HfZr4CN4 (R3m)

The starting structure is that of ZrN (Fm-3m), with 1/5 of the Zr replaced by Hf and 1/5 of the N replaced by C in one ordered arrangement.

How was it computed?
Structure relaxed by PBEsol in the program VASP. Relaxed separately: the machine-learned potential MACE-MPA-0.

Computing times, on virtual CPUs of a shared server
Method | k-points | One run
PBEsol (VASP) | 11×11×11 | 3.6 min on 8 CPUs
r2SCAN (VASP) | 11×11×11 | 6.6 min on 16 CPUs
MACE-MPA-0 | n/a | under 1 s on 1 CPU
One run is the wall time to compute the 10-atom cell from scratch, at fixed geometry with those k-points, plus any analysis of its bands, orbitals and charges, which differs between methods.

The density of states is a broadened average over interpolated bands, and can be 20% or more from the value at the Fermi level itself. The formation energy's elemental references include diamond-cubic C.

Where are the atoms?
The crystal is trigonal (R3m). Its primitive cell in POSCAR format:
HfZr4CN4
1.0
3.2316 0 0
-1.6158 -2.7986 0
0 1.8657 -13.1653
C N Zr Hf
1 4 4 1
Direct
0.6009 0.2018 0.8028
0.0002 0.0003 0.0005
0.3999 0.7997 0.1996
0.7999 0.5998 0.3997
0.199 0.3981 0.5971
0.7005 0.4009 0.1014
0.0998 0.1996 0.2994
0.4996 0.9992 0.4988
0.9003 0.8005 0.7008
0.3 0.5999 0.8999

What does the calculation predict?
Formation energy (eV/atom): PBEsol gives −1.790, MACE-MPA-0 gives −1.615
Bulk modulus (GPa): MACE-MPA-0 gives 257
Density of states within 0.4 eV of E_F (states/eV per atom): PBEsol gives 0.30

What is known of its stability?
At 0 K, MACE-MPA-0 finds no imaginary vibration in a supercell of 40 atoms.